Crystal record: CaInO2Cl (C2/m)

The starting structure is a calculated one, made by putting other elements into a structure from the Materials Project or the Crystallography Open Database and relaxing it with the learned potential PET-OMat.

Our DFT code relaxed the cell in r2SCAN, with our DFT code's soft PAW datasets, plane waves to 500 eV, Gaussian smearing of 0.02 eV. That geometry also served for the hybrid HSE06 (VASP). A copy was also relaxed with PBEsol (our DFT code).

Computing times, on virtual CPUs of a shared AMD EPYC server
Method | k-points | One run
r2SCAN (our DFT code) | 7×7×3 | 61 s on 1 CPU
PBEsol (our DFT code) | 7×7×3 | 40 s on 1 CPU
r2SCAN+rVV10 (our DFT code) | 7×7×3 | 38 s on 1 CPU
SCAN+rVV10 (VASP) | 7×7×3 | not given
HSEsol (our DFT code) | 4×4×2 | 67 s on 1 CPU
HSE06 (VASP) | 4×4×2 | not given
One run is the wall time to compute the 10-atom cell from scratch, at fixed geometry with those k-points, plus any analysis of its bands, orbitals and charges, which differs between methods.

The crystal is monoclinic (C2/m). Its primitive cell in JSON:
{"lattice_angstrom": [[5.5526, -1.9849, 0.1138], [5.5526, 1.9849, 0.1138], [-2.1192, 0.0, 8.1972]], "species": ["O", "O", "O", "O", "Cl", "Cl", "Ca", "Ca", "In", "In"], "fractional": [[0.184, 0.184, 0.059], [0.816, 0.816, 0.941], [0.4626, 0.4626, 0.8195], [0.5374, 0.5374, 0.1805], [0.1664, 0.1664, 0.6341], [0.8336, 0.8336, 0.3659], [0.1173, 0.1173, 0.2988], [0.8827, 0.8827, 0.7012], [0.3662, 0.3662, 0.0226], [0.6338, 0.6338, 0.9774]]}

Property | Method and value
Band gap (eV) | r2SCAN gives 3.44, HSE06 gives 4.36, PBEsol gives 2.86
Formation energy (eV/atom) | r2SCAN gives −2.379, PBEsol gives −2.164
Volume per atom (Å³) | r2SCAN gives 18.16, PBEsol gives 17.98
Mean static permittivity | r2SCAN gives 10.2, PBEsol gives 10.5

In r2SCAN the gap is indirect; the valence edge is mainly O p; the conduction edge is mainly In s and Ca s.

At 0 K, r2SCAN finds no imaginary vibration at the zone centre.